TlAsP2Te6 (P21)

This crystal was derived from TlSbP2S6 (P21) by replacing Sb by As, then replacing S by Te.

How was it computed?
Structure relaxed by PBEsol in the program VASP. Also run on that structure: the hybrid HSE06 (VASP).

Computing times, on virtual CPUs of a shared Intel Xeon server
Method | k-points | One run
PBEsol (VASP) | 3×3×2 | not given
r2SCAN (GPAW) | 3×3×2 | 29 min on 8 CPUs
TASK (GPAW) | 3×3×2 | 9.3 min on 4 CPUs
MN15 (VASP) | 2×2×1 | not given
HSE06 (VASP) | 2×2×1 | not given
One run is the wall time to compute the 20-atom cell from scratch, at fixed geometry with those k-points, plus any analysis of its bands, orbitals and charges, which differs between methods.

An atom moved by 1.1 Å as the cell relaxed, so its bonds may not be those that it was built with. Spin-orbit coupling is left out of the properties listed below, though the crystal holds Te and Tl. The formation energy's elemental references include orthorhombic P.

Where are the atoms?
The crystal is monoclinic (P21). Its primitive cell in extended XYZ format, in Å:
20
Lattice="7.124 0 0.1122 0 7.7619 0 -0.2028 0 10.6101" pbc="T T T"
P 1.265 2.212 3.403
P 5.656 6.093 7.319
P 2.124 3.767 2.038
P 4.797 7.648 8.684
Te 0.395 4.991 8.452
Te 6.526 1.11 2.27
Te 0.536 5.728 2.247
Te 6.386 1.847 8.475
Te 0.753 3.46 5.56
Te 6.168 7.341 5.162
Te 2.395 2.967 10.381
Te 4.526 6.848 0.342
Te 3.255 0.734 3.675
Te 3.666 4.615 7.047
Te 2.89 0.855 7.358
Te 4.031 4.736 3.364
As 1.959 6.131 4.521
As 4.962 2.25 6.201
Tl 1.231 7.64 10.351
Tl 5.69 3.759 0.371

What does the calculation predict?
Property | Method and value
Band gap (eV) | PBEsol gives 0.37, HSE06 gives 0.74
Formation energy (eV/atom) | PBEsol gives 0.060
Volume per atom (Å³) | PBEsol gives 29.34

In PBEsol the gap is indirect; the valence edge is mainly Te p. MN15 typically makes a semiconductor's gap 1.1 eV too wide. The hybrid MN15 in the program VASP disagrees on the band gap, giving 1.94 eV. The machine-learned potential MACE-MPA-0 has no result, as it relaxes the crystal to another structure.

What is known of its stability?
In PBEsol it is unstable against its elements.